Relaxed structures: MgTe

One point defect at a time was put into MgTe: Mg vacancy; Te vacancy; F interstitial. The perfect cell has 36 atoms. Its lattice was held, and the atoms relaxed.

A neutral Mg vacancy in MgTe (P63mc), 36-atom cell, spin-polarized, relaxed in PBEsol (VASP):
{"group": "R3m", "cell": {"a": 13.687, "c": 22.248}, "sites": [["Mg", "3a", 0, 0, 0.443], ["Mg", "3a", 0, 0, 0.7784], ["Mg", "9b", 0.1094, 0.2188, 0.2741], ["Mg", "9b", 0.1101, 0.2202, 0.9481], ["Mg", "9b", 0.1109, 0.2217, 0.6109], ["Mg", "18c", 0.0002, 0.3303, 0.1106], ["Te", "3a", 0, 0, 0.2261], ["Te", "3a", 0, 0, 0.5687], ["Te", "3a", 0, 0, 0.9037], ["Te", "9b", 0.1042, 0.2084, 0.0741], ["Te", "9b", 0.1109, 0.2217, 0.7364], ["Te", "9b", 0.1111, 0.2222, 0.4011], ["Te", "18c", 0.0003, 0.3319, 0.9036]]}

A neutral Te vacancy in MgTe (P63mc), 36-atom cell, relaxed in PBEsol (VASP):
{"group": "R3m", "cell": {"a": 13.687, "c": 22.248}, "sites": [["Mg", "3a", 0, 0, 0.1102], ["Mg", "3a", 0, 0, 0.4435], ["Mg", "3a", 0, 0, 0.8032], ["Mg", "9b", 0.099, 0.1981, 0.936], ["Mg", "9b", 0.11, 0.22, 0.6144], ["Mg", "9b", 0.1104, 0.5552, 0.9436], ["Mg", "18c", 0, 0.3317, 0.1097], ["Te", "3a", 0, 0, 0.2355], ["Te", "3a", 0, 0, 0.5698], ["Te", "9b", 0.1067, 0.2133, 0.742], ["Te", "9b", 0.1095, 0.219, 0.0639], ["Te", "9b", 0.1106, 0.5553, 0.0691], ["Te", "18c", 0.0047, 0.3368, 0.5699]]}

A neutral F interstitial in MgTe (P63mc), 36-atom cell, relaxed in PBEsol (VASP):
{"group": "R3m", "cell": {"a": 13.687, "c": 22.248}, "sites": [["F", "3a", 0, 0, 0.6937], ["Mg", "9b", 0.0848, 0.1697, 0.6752], ["Mg", "9b", 0.1079, 0.2159, 0.9963], ["Mg", "9b", 0.1087, 0.2174, 0.3328], ["Mg", "9b", 0.2204, 0.1102, 0.1656], ["Mg", "9b", 0.2217, 0.4434, 0.5088], ["Mg", "9b", 0.2217, 0.4435, 0.1609], ["Te", "9b", 0.1073, 0.5537, 0.1244], ["Te", "9b", 0.1102, 0.2204, 0.7986], ["Te", "9b", 0.1102, 0.2205, 0.1226], ["Te", "9b", 0.2121, 0.4243, 0.6333], ["Te", "9b", 0.2154, 0.4308, 0.2851], ["Te", "9b", 0.2212, 0.4423, 0.9581]]}
